Relaxed structures: SnGeSi4O12

In SnGeSi4O12, every Si atom was replaced by Ti or Hf. Each began in the structure of SnGeSi4O12, and the atoms and the lattice relaxed within its symmetry.

SnGeTi4O12 (C2), relaxed in PBEsol (Quantum ESPRESSO):
{"group": "C2", "cell": {"a": 15.005, "b": 5.595, "c": 9.461, "beta": 126.74}, "sites": [["Ge", "2a", 0, 0.5259, 0], ["O", "4c", 0.0513, 0.7025, 0.9103], ["O", "4c", 0.0516, 0.2317, 0.3989], ["O", "4c", 0.1108, 0.3508, 0.1655], ["O", "4c", 0.1196, 0.8203, 0.6833], ["O", "4c", 0.2304, 0.4228, 0.9387], ["O", "4c", 0.2379, 0.9765, 0.4491], ["Sn", "2b", 0, 0.0226, 0.5], ["Ti", "4c", 0.1666, 0.258, 0.3882], ["Ti", "4c", 0.1673, 0.713, 0.8981]]}
